Relaxed structures from a DFT study of B on N's site in Si2CN4 (Aea2)

They can include metastable forms and reference structures, such as a clean host or a free molecule. Learned potentials proposed many of the starting structures, and made any amorphous part.

A periodic cell (BC12N47Si24, charge +1, atomic moments summing to 0.5 μB), relaxed in r2SCAN:
84
Lattice="10.9346 0 0 5.4673 -6.963 -7.2743 5.4673 6.963 -7.2743" pbc="T T T"
C 16.417 0.014 -14.295
N 13.546 1.217 -11.978
C 13.638 0.016 -11.925
C 19.153 -0.045 -11.86
N 19.262 -1.25 -11.82
N 13.713 -1.186 -11.833
N 19.044 1.157 -11.844
Si 13.172 -4.18 -9.688
Si 7.619 -4.038 -9.662
Si 10.449 -2.845 -9.707
Si 15.817 -2.666 -9.72
Si 11.48 2.795 -9.678
Si 16.993 2.845 -9.686
Si 14.202 4.111 -9.668
Si 8.79 4.185 -9.701
N 15.882 -0.996 -9.5
C 10.904 -0.009 -9.452
N 10.759 -1.206 -9.45
C 16.372 0.102 -9.445
N 11.033 1.192 -9.397
N 16.852 1.205 -9.335
N 11.66 -3.796 -8.944
N 17.15 -3.409 -8.943
N 8.961 -3.285 -8.928
N 14.381 -3.209 -8.934
N 12.997 3.121 -8.921
N 7.526 3.352 -8.917
N 15.717 3.722 -8.927
N 10.291 3.842 -8.947
B 6.353 -5.915 -7.915
C 5.827 6.719 -7.478
Si 11.474 -4.144 -7.266
Si 6.072 -4.038 -7.33
Si 14.203 -2.879 -7.255
Si 8.789 -2.767 -7.274
Si 7.732 2.874 -7.267
Si 15.859 4.016 -7.253
Si 10.449 4.168 -7.252
N 8.453 -1.122 -7.187
C 8.312 0.073 -7.15
Si 13.127 2.75 -7.244
N 8.186 1.27 -7.076
N 5.348 5.707 -7.082
N 10.997 -5.745 -7.01
C 13.675 -0.063 -6.994
N 13.489 1.13 -6.97
N 10.887 5.773 -6.976
N 13.864 -1.253 -6.948
N 12.995 -3.851 -6.509
N 7.533 -3.633 -6.483
N 15.702 -3.305 -6.501
N 10.291 -3.133 -6.509
N 6.195 3.143 -6.514
N 11.621 3.15 -6.494
N 14.358 3.729 -6.498
N 8.916 3.868 -6.512
Si 4.963 -2.861 -4.853
Si 13.168 -4.181 -4.832
Si 7.699 -4.108 -4.842
Si 10.435 -2.808 -4.824
Si 6.043 2.774 -4.834
Si 11.447 2.811 -4.814
Si 14.217 4.095 -4.821
Si 8.728 4.183 -4.833
N 5.364 -1.236 -4.648
C 5.51 -0.04 -4.633
N 5.644 1.157 -4.558
N 10.818 -1.187 -4.511
C 10.898 0.016 -4.543
N 10.978 1.22 -4.493
N 6.172 -3.812 -4.08
N 11.652 -3.8 -4.091
N 3.442 -3.168 -4.081
N 8.919 -3.168 -4.072
N 7.556 3.142 -4.092
N 13.017 3.07 -4.08
N 4.817 3.757 -4.107
N 10.271 3.87 -4.111
N 2.989 -1.024 -2.255
N 8.374 -1.236 -2.072
C 2.527 0.045 -2.06
C 8.213 -0.041 -2.139
N 8.049 1.153 -2.139
N 1.954 1.152 -1.762

A periodic cell (BC12N47Si24, charge -1, atomic moments summing to 0.5 μB), relaxed in r2SCAN:
84
Lattice="10.9346 0 0 5.4673 -6.963 -7.2743 5.4673 6.963 -7.2743" pbc="T T T"
C 16.389 0.019 -14.34
C 10.877 -0.244 -14.079
N 19.363 -1.225 -11.889
N 13.844 -1.129 -11.859
C 19.133 -0.043 -11.897
C 13.684 0.065 -11.885
N 18.857 1.131 -11.819
N 13.557 1.263 -11.828
Si 7.673 -4.11 -9.705
Si 13.167 -4.137 -9.714
Si 10.43 -2.837 -9.733
Si 15.879 -2.787 -9.703
Si 11.456 2.835 -9.726
Si 16.936 2.843 -9.703
Si 8.722 4.158 -9.717
Si 14.203 4.154 -9.682
N 10.8 -1.195 -9.555
C 10.938 0.003 -9.561
C 16.37 0.038 -9.471
N 11.072 1.202 -9.505
N 16.14 -1.141 -9.448
N 16.587 1.221 -9.428
N 11.655 -3.774 -8.958
N 17.13 -3.678 -8.96
N 8.925 -3.171 -8.965
N 14.376 -3.186 -8.954
N 7.513 3.198 -8.955
N 12.971 3.167 -8.964
N 10.239 3.802 -8.961
N 15.718 3.787 -8.943
Si 5.983 -4.102 -7.265
Si 11.478 -4.133 -7.285
Si 8.76 -2.801 -7.294
Si 14.183 -2.821 -7.284
Si 7.713 2.802 -7.292
Si 13.1 2.787 -7.292
Si 10.394 4.165 -7.287
Si 15.885 4.018 -7.234
N 8.397 -1.169 -7.058
N 13.597 -1.249 -7.075
C 8.344 0.032 -7.104
C 13.518 -0.048 -7.086
N 8.317 1.238 -7.093
N 11.035 -5.744 -7.039
N 13.408 1.15 -7.04
N 10.804 5.783 -7.033
B 5.474 -5.853 -6.925
N 6.167 2.961 -6.556
N 5.372 5.493 -6.612
N 13.008 -3.856 -6.533
N 7.539 -3.718 -6.529
N 10.28 -3.139 -6.532
N 15.72 -3.001 -6.547
N 11.597 3.18 -6.535
N 14.343 3.675 -6.527
N 8.866 3.856 -6.539
Si 13.131 -4.193 -4.851
Si 7.673 -4.09 -4.866
Si 4.912 -2.794 -4.854
Si 6.045 2.764 -4.852
Si 14.229 4.101 -4.872
Si 8.731 4.21 -4.86
Si 10.416 -2.792 -4.849
Si 11.454 2.852 -4.849
N 10.788 -1.164 -4.591
C 10.931 0.033 -4.603
N 11.071 1.23 -4.561
N 5.142 -1.169 -4.454
C 5.483 -0.015 -4.498
N 5.824 1.139 -4.46
N 11.624 -3.774 -4.106
N 6.163 -3.724 -4.109
N 3.415 -3.226 -4.106
N 8.898 -3.123 -4.097
N 7.535 3.22 -4.11
N 12.974 3.186 -4.112
N 4.79 3.691 -4.11
N 10.25 3.845 -4.115
N 2.867 -1.179 -2.203
C 2.711 0.019 -2.219
C 8.217 0.003 -2.176
N 2.566 1.215 -2.19
N 8.051 1.195 -2.212
N 8.355 -1.193 -2.098

A periodic cell (BC24N95Si48, charge -2), relaxed in r2SCAN:
168
Lattice="0 -13.9259 0 0 0 -14.5487 10.9346 -6.963 -7.2743" pbc="T T T"
N 10.826 -8.097 -21.553
N 10.233 -17.057 -21.089
Si 7.663 -18.068 -19.394
Si 10.406 -16.757 -19.405
Si 8.755 -9.762 -19.427
C 10.896 -13.922 -19.164
C 8.206 -6.955 -19.154
N 10.713 -15.109 -19.112
N 8.387 -8.146 -19.116
N 7.986 -5.771 -19.108
N 7.528 -10.734 -18.676
N 10.254 -10.144 -18.656
N 8.866 -17.092 -18.649
Si 8.724 -16.748 -16.975
Si 7.69 -11.1 -17.003
Si 4.966 -9.774 -17.009
Si 10.43 -9.786 -16.988
Si 5.978 -4.137 -16.969
C 8.207 -13.924 -16.751
N 5.46 -8.161 -16.846
C 5.513 -6.959 -16.788
N 8.336 -15.121 -16.698
N 8.078 -12.725 -16.741
N 10.854 -8.176 -16.711
C 10.927 -6.968 -16.724
N 5.578 -5.757 -16.683
N 6.172 -10.758 -16.253
N 3.449 -10.062 -16.254
N 7.497 -17.712 -16.222
N 10.228 -17.105 -16.213
N 8.905 -10.132 -16.241
N 4.772 -3.158 -16.217
Si 7.656 -18.085 -14.551
Si 6.013 -11.111 -14.573
Si 8.746 -9.796 -14.562
Si 3.334 -9.645 -14.565
Si 10.39 -16.767 -14.544
Si 4.941 -16.742 -14.534
Si 0.627 -11.092 -14.49
N 3.343 -7.944 -14.492
Si 2.185 -4.08 -14.537
C 2.923 -6.826 -14.375
N 5.41 -15.141 -14.276
N 10.758 -15.139 -14.255
C 5.521 -13.941 -14.323
C 10.926 -13.946 -14.294
N 5.658 -12.745 -14.313
N 8.377 -8.171 -14.283
C 8.208 -6.978 -14.322
N 8.043 -5.784 -14.301
N 2.536 -5.693 -14.214
C 0.372 -13.976 -13.906
N 6.137 -17.758 -13.799
N 8.873 -17.12 -13.791
N 7.54 -10.777 -13.826
N 2.05 -10.36 -13.783
N 4.824 -10.145 -13.83
N 10.261 -10.15 -13.809
N 0.67 -3.75 -13.806
N 3.417 -3.122 -13.793
B 0.899 -12.727 -13.576
Si 2.005 -11.448 -12.312
Si 8.72 -16.772 -12.112
Si 7.673 -11.126 -12.145
Si 4.868 -9.884 -12.128
Si 10.406 -9.791 -12.13
Si 5.994 -4.226 -12.125
Si 0.527 -4.149 -12.148
Si 3.269 -2.819 -12.102
C 8.206 -13.949 -11.898
N 8.079 -12.751 -11.893
N 10.776 -8.162 -11.876
C 5.46 -7.054 -11.882
N 5.67 -5.86 -11.874
N 0.127 -5.762 -11.873
N 2.963 -15.146 -11.757
N 8.338 -15.147 -11.845
N 5.266 -8.24 -11.829
C 2.819 -13.965 -11.524
N 7.509 -17.755 -11.374
N 10.239 -17.112 -11.368
N 6.158 -10.808 -11.399
N 3.381 -10.3 -11.44
N 8.889 -10.154 -11.393
N 2.046 -3.817 -11.387
N 4.78 -3.263 -11.373
N 2.672 -12.79 -11.28
N 0.663 -10.732 -11.348
Si 3.232 -9.901 -9.806
Si 7.678 -18.079 -9.69
Si 4.928 -16.798 -9.709
Si 10.413 -16.754 -9.683
Si 5.999 -11.155 -9.723
Si 0.511 -11.118 -9.714
Si 8.728 -9.783 -9.715
Si 2.2 -4.217 -9.721
N 10.764 -15.108 -9.451
C 5.492 -13.979 -9.469
C 10.932 -13.914 -9.463
N 2.888 -8.238 -9.531
N 8.319 -8.16 -9.496
C 2.723 -7.047 -9.532
C 8.199 -6.963 -9.469
N 2.562 -5.845 -9.467
N 5.277 -15.167 -9.449
N 5.726 -12.799 -9.422
N 0.058 -12.729 -9.375
N 8.065 -5.768 -9.393
N 8.88 -17.091 -8.955
N 7.51 -10.751 -8.973
N 4.751 -10.221 -8.985
N 10.237 -10.108 -8.957
N 0.689 -3.829 -8.959
N 3.419 -3.25 -8.954
N 6.157 -17.736 -8.946
N 2.015 -10.776 -8.94
Si 8.732 -16.74 -7.271
Si 2.185 -11.126 -7.283
Si 7.687 -11.092 -7.294
Si 4.916 -9.816 -7.325
Si 10.426 -9.664 -7.275
Si 0.536 -4.167 -7.28
Si 5.998 -4.165 -7.271
Si 3.26 -2.849 -7.291
C 2.723 -13.949 -7.054
C 8.172 -13.918 -7.059
N 5.279 -8.179 -7.089
C 5.449 -6.985 -7.081
N 2.887 -15.145 -7.048
N 8.274 -15.119 -7.047
N 2.56 -12.756 -6.993
N 8.058 -12.717 -7.014
N 0.158 -5.789 -6.992
N 5.613 -5.791 -7.016
N 6.155 -10.749 -6.556
N 8.888 -10.11 -6.552
N 7.503 -17.716 -6.523
N 0.676 -10.765 -6.515
N 3.414 -10.163 -6.541
N 2.045 -3.804 -6.521
N 4.771 -3.198 -6.527
Si 4.929 -16.744 -4.855
Si 6.017 -11.102 -4.881
Si 3.274 -9.791 -4.868
Si 0.536 -11.104 -4.833
Si 2.203 -4.141 -4.839
N 5.313 -15.118 -4.614
C 0.011 -13.931 -4.611
C 5.487 -13.925 -4.644
N 0.182 -12.738 -4.569
N 5.665 -12.735 -4.616
N 2.936 -8.149 -4.621
C 2.765 -6.957 -4.625
N 2.6 -5.762 -4.574
N 6.138 -17.71 -4.098
N 2.046 -10.718 -4.1
N 4.789 -10.157 -4.13
N 0.686 -3.791 -4.097
N 3.412 -3.156 -4.098
Si 2.222 -11.062 -2.408
Si 0.521 -4.12 -2.406
Si 3.258 -2.778 -2.417
N 2.906 -15.079 -2.162
C 2.786 -13.877 -2.208
N 2.702 -12.677 -2.235
N 0.165 -5.755 -2.151
N 0.694 -10.755 -1.684
N 2.041 -3.748 -1.675

A periodic cell (BC24N95Si48, atomic moments summing to 1 μB), relaxed in r2SCAN:
168
Lattice="0 -13.9259 0 0 0 -14.5487 10.9346 -6.963 -7.2743" pbc="T T T"
N 10.785 -8.401 -21.497
C 10.872 -7.208 -21.503
N 10.232 -16.948 -21.071
Si 7.657 -18.135 -19.38
Si 10.367 -16.719 -19.376
Si 8.731 -9.849 -19.408
N 8.359 -8.214 -19.226
C 8.187 -7.023 -19.176
N 8.01 -5.834 -19.07
N 10.688 -15.111 -18.985
C 10.931 -13.933 -19.031
N 10.253 -10.176 -18.658
N 8.868 -17.152 -18.642
N 7.506 -10.786 -18.64
Si 8.71 -16.775 -16.97
Si 7.671 -11.135 -16.963
Si 4.954 -9.786 -16.983
Si 10.404 -9.794 -16.982
Si 5.975 -4.154 -16.957
C 10.932 -6.969 -16.769
N 8.32 -15.152 -16.711
C 8.181 -13.956 -16.726
N 8.039 -12.758 -16.68
N 5.363 -8.166 -16.741
N 10.754 -8.161 -16.744
C 5.466 -6.966 -16.733
N 5.565 -5.766 -16.664
N 7.498 -17.744 -16.217
N 10.23 -17.122 -16.228
N 6.158 -10.76 -16.221
N 8.895 -10.162 -16.227
N 3.441 -10.123 -16.23
N 4.78 -3.15 -16.217
Si 10.386 -16.752 -14.554
Si 8.741 -9.789 -14.552
Si 3.297 -9.739 -14.56
Si 7.652 -18.084 -14.539
Si 4.938 -16.719 -14.541
Si 6.004 -11.099 -14.542
Si 0.523 -10.979 -14.535
Si 2.248 -4.127 -14.547
C 2.865 -6.906 -14.354
N 5.345 -15.106 -14.275
N 10.76 -15.123 -14.3
C 5.48 -13.91 -14.297
C 10.932 -13.929 -14.322
N 5.618 -12.714 -14.256
N 8.369 -8.164 -14.297
N 2.978 -8.102 -14.336
C 8.193 -6.972 -14.303
N 2.775 -5.706 -14.314
B 0.035 -12.783 -14.216
N 8.016 -5.78 -14.248
N 6.139 -17.709 -13.794
N 8.873 -17.112 -13.803
N 7.523 -10.752 -13.798
N 2.047 -10.626 -13.79
N 4.796 -10.12 -13.796
N 10.255 -10.143 -13.797
N 0.703 -3.943 -13.79
N 3.409 -3.1 -13.789
Si 8.715 -16.756 -12.128
Si 2.195 -11.058 -12.138
Si 7.669 -11.116 -12.123
Si 4.939 -9.766 -12.119
Si 10.403 -9.784 -12.12
Si 0.565 -4.183 -12.091
Si 5.983 -4.136 -12.118
Si 3.274 -2.768 -12.105
N 8.321 -15.135 -11.872
C 2.742 -13.882 -11.896
C 8.179 -13.938 -11.887
N 2.575 -12.69 -11.932
C 10.932 -6.966 -11.874
C 5.456 -6.949 -11.873
N 2.911 -15.074 -11.803
N 8.036 -12.741 -11.841
N 10.774 -8.161 -11.84
N 5.324 -8.147 -11.84
N 5.584 -5.752 -11.844
N 0.242 -5.792 -11.722
N 7.507 -17.731 -11.372
N 10.232 -17.103 -11.38
N 0.675 -10.726 -11.386
N 6.151 -10.746 -11.382
N 8.888 -10.152 -11.37
N 3.421 -10.117 -11.368
N 2.064 -3.752 -11.362
N 4.788 -3.148 -11.363
Si 7.659 -18.119 -9.701
Si 4.953 -16.743 -9.682
Si 10.362 -16.736 -9.706
Si 0.525 -11.108 -9.711
Si 5.974 -11.113 -9.713
Si 3.256 -9.769 -9.692
Si 8.73 -9.829 -9.688
Si 2.22 -4.127 -9.689
C 5.462 -13.932 -9.458
C 10.928 -13.931 -9.469
N 0.176 -12.741 -9.463
N 5.57 -12.731 -9.465
C 2.746 -6.947 -9.45
N 8.004 -5.828 -9.465
N 5.354 -15.13 -9.39
N 10.588 -15.086 -9.448
N 8.421 -8.201 -9.372
N 2.892 -8.144 -9.408
C 8.213 -7.014 -9.447
N 2.604 -5.751 -9.431
N 7.488 -10.777 -8.955
N 2.035 -10.742 -8.954
N 6.151 -17.744 -8.942
N 8.88 -17.172 -8.938
N 10.228 -10.27 -8.945
N 4.77 -10.142 -8.948
N 0.7 -3.776 -8.947
N 3.433 -3.161 -8.939
Si 8.69 -16.777 -7.272
Si 7.619 -11.176 -7.288
Si 2.183 -11.107 -7.278
Si 10.382 -10.014 -7.265
Si 4.922 -9.801 -7.269
Si 5.994 -4.181 -7.266
Si 0.541 -4.145 -7.273
Si 3.282 -2.813 -7.263
N 8.135 -15.203 -7.052
C 8.055 -14.003 -7.081
N 7.956 -12.805 -7.056
N 2.921 -15.115 -6.981
C 2.738 -13.924 -7.031
N 2.559 -12.733 -7.02
N 5.32 -8.189 -6.98
C 5.45 -6.991 -7.027
N 0.172 -5.773 -7.013
N 5.577 -5.794 -7.01
N 7.523 -17.805 -6.515
N 0.67 -10.751 -6.524
N 6.127 -10.787 -6.523
N 8.874 -10.287 -6.516
N 3.404 -10.145 -6.526
N 2.057 -3.782 -6.526
N 4.794 -3.19 -6.517
Si 3.26 -9.783 -4.851
Si 2.214 -4.138 -4.851
Si 4.948 -16.764 -4.841
Si 0.523 -11.108 -4.846
Si 5.987 -11.134 -4.843
N 5.347 -15.148 -4.569
C 5.473 -13.95 -4.598
N 5.602 -12.752 -4.563
N 0.156 -12.734 -4.573
N 2.904 -8.152 -4.581
C 2.75 -6.957 -4.615
N 2.598 -5.761 -4.589
N 6.143 -17.753 -4.091
N 2.039 -10.742 -4.099
N 4.777 -10.153 -4.106
N 0.695 -3.789 -4.104
N 3.423 -3.165 -4.096
Si 2.193 -11.065 -2.415
Si 0.573 -4.17 -2.435
Si 3.271 -2.776 -2.424
N 2.918 -15.072 -2.181
C 2.717 -13.883 -2.18
N 0.337 -5.812 -2.153
N 2.519 -12.696 -2.123
N 0.705 -10.628 -1.673
N 2.05 -3.729 -1.663

A periodic cell (BC24N95Si48, charge +2), relaxed in r2SCAN:
168
Lattice="0 -13.9259 0 0 0 -14.5487 10.9346 -6.963 -7.2743" pbc="T T T"
N 10.81 -8.028 -21.698
N 10.179 -17.121 -21.048
Si 7.648 -18.057 -19.394
Si 10.369 -16.719 -19.377
Si 8.721 -9.764 -19.364
N 10.768 -15.092 -19.144
N 8.397 -8.138 -19.081
C 8.203 -6.948 -19.14
N 8.027 -5.758 -19.148
N 8.872 -17.103 -18.627
N 7.51 -10.754 -18.648
N 10.237 -10.155 -18.639
Si 7.673 -11.137 -16.971
Si 4.98 -9.763 -17.004
Si 10.414 -9.834 -16.953
Si 5.967 -4.133 -16.97
Si 8.723 -16.777 -16.941
N 5.395 -8.142 -16.794
C 5.453 -6.937 -16.76
C 8.202 -13.96 -16.714
N 8.018 -12.767 -16.721
N 10.82 -8.218 -16.674
N 5.503 -5.733 -16.668
N 8.383 -15.15 -16.648
N 7.486 -17.743 -16.218
N 10.241 -17.19 -16.214
N 6.16 -10.746 -16.222
N 8.897 -10.18 -16.221
N 3.462 -10.102 -16.215
N 4.779 -3.09 -16.23
N 2.229 -12.706 -15.89
Si 3.38 -9.534 -14.582
Si 2.206 -3.981 -14.554
Si 7.639 -18.118 -14.544
Si 10.406 -16.825 -14.531
Si 4.976 -16.685 -14.548
Si 6.005 -11.075 -14.542
Si 0.596 -10.844 -14.548
Si 8.748 -9.816 -14.547
N 3.309 -7.859 -14.535
C 0.53 -14.026 -14.431
B 1.415 -12.742 -14.434
C 2.923 -6.727 -14.418
N 10.802 -15.205 -14.281
N 5.423 -15.084 -14.283
C 5.502 -13.881 -14.297
N 8.385 -8.193 -14.267
C 8.182 -7.006 -14.302
N 7.978 -5.818 -14.274
N 2.566 -5.588 -14.261
N 5.548 -12.678 -14.246
N 6.122 -17.724 -13.796
N 8.875 -17.163 -13.805
N 7.526 -10.776 -13.798
N 2.007 -10.177 -13.778
N 10.263 -10.198 -13.809
N 4.808 -10.075 -13.789
N 0.693 -3.63 -13.791
N 3.421 -3.01 -13.812
N 2.242 -12.704 -13.019
C 2.596 -13.828 -12.51
Si 2.168 -10.941 -12.266
Si 8.713 -16.764 -12.145
N 2.887 -14.894 -12.084
Si 7.686 -11.128 -12.121
Si 4.953 -9.789 -12.098
Si 10.417 -9.816 -12.143
Si 0.538 -4.099 -12.132
Si 5.966 -4.137 -12.113
Si 3.278 -2.735 -12.131
N 0.258 -5.753 -11.964
N 8.319 -15.143 -11.898
C 8.188 -13.945 -11.898
N 10.816 -8.195 -11.879
C 0.039 -6.94 -11.936
N 8.055 -12.747 -11.838
N 5.159 -8.14 -11.772
C 10.922 -6.997 -11.84
C 5.362 -6.949 -11.829
N 5.543 -5.754 -11.824
N 7.493 -17.726 -11.378
N 10.239 -17.089 -11.378
N 0.697 -10.749 -11.402
N 6.182 -10.732 -11.36
N 3.465 -10.342 -11.352
N 8.901 -10.145 -11.385
N 2.038 -3.65 -11.379
N 4.771 -3.089 -11.377
Si 7.653 -18.044 -9.696
Si 4.913 -16.724 -9.673
Si 10.333 -16.623 -9.732
Si 0.536 -11.153 -9.715
Si 6.009 -11.095 -9.683
Si 3.246 -9.851 -9.693
Si 8.71 -9.739 -9.729
Si 2.21 -4.171 -9.724
N 0.218 -12.799 -9.568
N 2.828 -8.217 -9.575
C 2.714 -7.015 -9.61
N 2.595 -5.813 -9.621
N 10.627 -14.979 -9.517
N 8.36 -8.112 -9.482
C 8.201 -6.917 -9.462
C 0.041 -0.065 -9.502
N 5.2 -15.089 -9.389
C 5.448 -13.909 -9.431
C 10.91 -13.813 -9.433
N 5.684 -12.728 -9.417
N 8.061 -5.724 -9.371
N 6.136 -17.692 -8.952
N 8.849 -17.034 -8.956
N 10.237 -10.068 -8.96
N 0.694 -3.866 -8.957
N 2.031 -10.8 -8.927
N 7.517 -10.703 -8.943
N 4.762 -10.154 -8.935
N 3.409 -3.222 -8.942
Si 8.678 -16.709 -7.273
Si 7.665 -11.074 -7.274
Si 4.903 -9.79 -7.255
Si 10.348 -9.789 -7.294
Si 0.534 -4.229 -7.275
Si 5.978 -4.149 -7.277
Si 3.233 -2.871 -7.264
Si 2.189 -11.17 -7.247
N 2.812 -15.187 -6.998
N 8.348 -15.078 -6.979
C 2.698 -13.989 -7.027
C 8.226 -13.878 -7.019
N 2.582 -12.789 -6.995
N 8.121 -12.675 -6.994
N 5.23 -8.157 -6.983
C 0.007 -7.045 -7.037
C 5.428 -6.968 -7.039
N 0.15 -5.848 -7.007
N 5.624 -5.779 -7.036
N 7.481 -17.687 -6.518
N 0.68 -10.831 -6.474
N 6.151 -10.741 -6.527
N 3.397 -10.19 -6.495
N 8.868 -10.056 -6.519
N 2.048 -3.876 -6.515
N 4.757 -3.192 -6.523
Si 4.928 -16.738 -4.86
Si 5.999 -11.114 -4.857
Si 0.512 -11.164 -4.79
Si 3.242 -9.836 -4.816
Si 2.209 -4.195 -4.832
N 5.294 -15.12 -4.567
C 5.46 -13.927 -4.615
N 5.613 -12.732 -4.59
C 2.704 -7.019 -4.555
N 2.778 -8.227 -4.525
N 2.625 -5.812 -4.517
N 0.102 -12.762 -4.444
N 6.132 -17.71 -4.095
N 4.78 -10.148 -4.109
N 0.689 -3.821 -4.097
N 3.394 -3.136 -4.1
N 2.073 -10.89 -4.02
Si 0.541 -4.078 -2.415
Si 3.288 -2.734 -2.447
Si 2.165 -11.016 -2.312
N 2.941 -14.917 -2.164
N 0.251 -5.683 -2.009
C 2.623 -13.84 -1.788
N 0.662 -10.537 -1.675
N 2.027 -3.583 -1.665

A periodic cell (BC24N95Si48, charge +1, atomic moments summing to 0.5 μB), relaxed in r2SCAN:
168
Lattice="0 -13.9259 0 0 0 -14.5487 10.9346 -6.963 -7.2743" pbc="T T T"
N 10.736 -8.152 -21.596
N 10.217 -17.102 -21.081
Si 7.664 -18.068 -19.402
Si 10.361 -16.687 -19.415
Si 8.715 -9.778 -19.406
N 10.723 -15.053 -19.193
N 8.341 -8.152 -19.183
C 8.2 -6.955 -19.18
N 8.07 -5.758 -19.123
N 7.516 -10.758 -18.659
N 10.24 -10.107 -18.663
N 8.873 -17.084 -18.65
Si 8.715 -16.746 -16.967
Si 7.678 -11.113 -16.981
Si 4.971 -9.772 -17.011
Si 10.407 -9.774 -16.978
Si 5.984 -4.146 -16.982
N 5.435 -8.168 -16.771
C 5.5 -6.964 -16.772
N 8.351 -15.123 -16.693
C 8.209 -13.927 -16.727
N 8.07 -12.73 -16.698
N 10.824 -8.154 -16.718
N 5.57 -5.761 -16.712
N 3.441 -10.064 -16.25
N 7.5 -17.723 -16.227
N 10.235 -17.112 -16.223
N 6.156 -10.768 -16.242
N 8.891 -10.127 -16.239
N 4.778 -3.155 -16.237
Si 7.655 -18.086 -14.55
Si 4.967 -16.699 -14.573
Si 6.005 -11.094 -14.562
Si 8.74 -9.789 -14.557
Si 3.366 -9.587 -14.604
Si 2.215 -4.033 -14.557
Si 10.393 -16.758 -14.543
Si 0.612 -10.999 -14.513
N 3.254 -7.917 -14.463
C 2.913 -6.772 -14.352
N 5.437 -15.099 -14.32
N 10.772 -15.136 -14.279
C 5.498 -13.895 -14.317
C 10.933 -13.942 -14.321
N 8.354 -8.172 -14.265
C 8.185 -6.979 -14.305
N 8.016 -5.786 -14.281
N 5.55 -12.692 -14.239
N 2.603 -5.62 -14.181
C 0.325 -14.097 -14.024
N 6.13 -17.721 -13.809
N 8.876 -17.12 -13.802
N 7.53 -10.778 -13.82
N 2.046 -10.315 -13.794
N 4.817 -10.088 -13.813
N 10.259 -10.147 -13.817
N 0.696 -3.697 -13.803
N 3.417 -3.022 -13.818
B 0.948 -12.811 -13.704
N 2.058 -12.743 -12.624
C 2.546 -13.857 -12.235
Si 2.161 -10.919 -12.214
Si 8.728 -16.763 -12.125
Si 7.686 -11.129 -12.143
Si 4.963 -9.788 -12.129
Si 10.415 -9.792 -12.14
Si 0.538 -4.084 -12.134
Si 5.985 -4.145 -12.133
Si 3.297 -2.757 -12.134
N 2.932 -14.936 -11.944
C 8.199 -13.947 -11.883
N 8.04 -12.752 -11.858
N 10.79 -8.173 -11.855
C 5.394 -6.955 -11.854
C 0.001 -6.904 -11.928
N 0.218 -5.718 -11.886
N 8.353 -15.142 -11.843
N 5.208 -8.148 -11.798
N 5.561 -5.76 -11.844
N 7.503 -17.736 -11.386
N 10.244 -17.121 -11.375
N 6.18 -10.742 -11.386
N 0.693 -10.644 -11.381
N 3.475 -10.292 -11.357
N 8.897 -10.154 -11.395
N 2.043 -3.656 -11.386
N 4.788 -3.12 -11.384
Si 7.671 -18.089 -9.712
Si 10.402 -16.754 -9.702
Si 4.946 -16.745 -9.687
Si 0.524 -11.079 -9.717
Si 6.001 -11.11 -9.713
Si 3.267 -9.813 -9.7
Si 8.723 -9.796 -9.726
Si 2.208 -4.133 -9.725
N 0.166 -12.723 -9.576
N 2.865 -8.176 -9.565
C 2.726 -6.976 -9.59
N 2.582 -5.777 -9.584
C 0.018 -13.919 -9.527
C 5.457 -13.927 -9.466
N 5.597 -12.73 -9.467
C 8.208 -6.979 -9.463
N 5.299 -15.121 -9.414
N 10.79 -15.13 -9.425
N 8.361 -8.176 -9.421
N 8.061 -5.784 -9.435
N 6.155 -17.731 -8.961
N 8.882 -17.112 -8.965
N 2.038 -10.76 -8.951
N 7.515 -10.767 -8.965
N 10.239 -10.163 -8.973
N 4.782 -10.143 -8.956
N 0.691 -3.799 -8.973
N 3.426 -3.189 -8.959
Si 8.71 -16.754 -7.294
Si 2.192 -11.122 -7.272
Si 7.653 -11.129 -7.29
Si 4.931 -9.795 -7.276
Si 10.357 -9.84 -7.309
Si 0.535 -4.162 -7.292
Si 5.992 -4.164 -7.281
Si 3.263 -2.831 -7.28
C 8.185 -13.939 -7.052
N 2.885 -15.135 -7.02
N 8.324 -15.134 -7.027
C 2.724 -13.941 -7.049
N 2.563 -12.747 -7.023
N 8.05 -12.741 -7.016
N 5.302 -8.173 -7.009
C 5.459 -6.979 -7.04
N 0.162 -5.785 -7.031
N 5.616 -5.784 -7.013
N 7.506 -17.725 -6.534
N 0.677 -10.767 -6.523
N 6.147 -10.771 -6.539
N 3.413 -10.151 -6.534
N 8.871 -10.153 -6.537
N 2.049 -3.806 -6.542
N 4.78 -3.188 -6.541
Si 4.937 -16.751 -4.867
Si 6.001 -11.126 -4.861
Si 3.265 -9.786 -4.857
Si 2.21 -4.156 -4.863
Si 0.535 -11.122 -4.843
N 5.324 -15.133 -4.6
C 5.478 -13.939 -4.622
N 0.183 -12.749 -4.565
N 5.635 -12.745 -4.58
N 2.906 -8.161 -4.59
C 2.751 -6.966 -4.617
N 2.598 -5.771 -4.582
C 0.018 -0.016 -4.606
N 6.147 -17.722 -4.11
N 2.049 -10.747 -4.095
N 4.785 -10.154 -4.125
N 0.691 -3.805 -4.114
N 3.417 -3.166 -4.12
Si 3.273 -2.781 -2.453
Si 2.224 -11.074 -2.414
Si 0.549 -4.156 -2.44
N 2.922 -15.075 -2.19
C 2.782 -13.878 -2.183
C 0.032 -6.975 -2.175
N 2.647 -12.681 -2.099
N 0.217 -5.782 -2.131
N 0.688 -10.763 -1.669
N 2.045 -3.725 -1.685
